Relaxed structures: Au2Pb5

Hydrostatic pressure was applied to Au2Pb5. The atoms and the lattice relaxed at each pressure.

Au2Pb5 (R-3m), at 0.5 GPa, relaxed in r2SCAN:
{"group": "R-3m", "cell": {"a": 4.746, "c": 31.158}, "sites": [["Au", "6c", 0, 0, 0.0999], ["Pb", "3a", 0, 0, 0], ["Pb", "6c", 0, 0, 0.2007], ["Pb", "6c", 0, 0, 0.392]]}

Au2Pb5 (R-3m), at 0.5 GPa, relaxed in PBEsol:
{"group": "R-3m", "cell": {"a": 4.727, "c": 30.562}, "sites": [["Au", "6c", 0, 0, 0.1], ["Pb", "3a", 0, 0, 0], ["Pb", "6c", 0, 0, 0.2007], ["Pb", "6c", 0, 0, 0.3921]]}

Au2Pb5 (R-3m), at 0.5 GPa, relaxed in HSE06:
{"group": "R-3m", "cell": {"a": 4.754, "c": 30.979}, "sites": [["Au", "6c", 0, 0, 0.1002], ["Pb", "3a", 0, 0, 0], ["Pb", "6c", 0, 0, 0.201], ["Pb", "6c", 0, 0, 0.392]]}

Au2Pb5 (R-3m), at 1 GPa, relaxed in r2SCAN:
{"group": "R-3m", "cell": {"a": 4.737, "c": 31.006}, "sites": [["Au", "6c", 0, 0, 0.1], ["Pb", "3a", 0, 0, 0], ["Pb", "6c", 0, 0, 0.2007], ["Pb", "6c", 0, 0, 0.3918]]}

Au2Pb5 (R-3m), at 1 GPa, relaxed in PBEsol:
{"group": "R-3m", "cell": {"a": 4.716, "c": 30.464}, "sites": [["Au", "6c", 0, 0, 0.1], ["Pb", "3a", 0, 0, 0], ["Pb", "6c", 0, 0, 0.2007], ["Pb", "6c", 0, 0, 0.3919]]}

Au2Pb5 (R-3m), at 1 GPa, relaxed in HSE06:
{"group": "R-3m", "cell": {"a": 4.742, "c": 30.859}, "sites": [["Au", "6c", 0, 0, 0.1002], ["Pb", "3a", 0, 0, 0], ["Pb", "6c", 0, 0, 0.2009], ["Pb", "6c", 0, 0, 0.3918]]}

Au2Pb5 (R-3m), at 1.5 GPa, relaxed in r2SCAN:
{"group": "R-3m", "cell": {"a": 4.726, "c": 30.888}, "sites": [["Au", "6c", 0, 0, 0.1], ["Pb", "3a", 0, 0, 0], ["Pb", "6c", 0, 0, 0.2007], ["Pb", "6c", 0, 0, 0.3916]]}

Au2Pb5 (R-3m), at 1.5 GPa, relaxed in PBEsol:
{"group": "R-3m", "cell": {"a": 4.704, "c": 30.372}, "sites": [["Au", "6c", 0, 0, 0.1], ["Pb", "3a", 0, 0, 0], ["Pb", "6c", 0, 0, 0.2006], ["Pb", "6c", 0, 0, 0.3917]]}

Au2Pb5 (R-3m), at 1.5 GPa, relaxed in HSE06:
{"group": "R-3m", "cell": {"a": 4.729, "c": 30.755}, "sites": [["Au", "6c", 0, 0, 0.1003], ["Pb", "3a", 0, 0, 0], ["Pb", "6c", 0, 0, 0.2009], ["Pb", "6c", 0, 0, 0.3916]]}
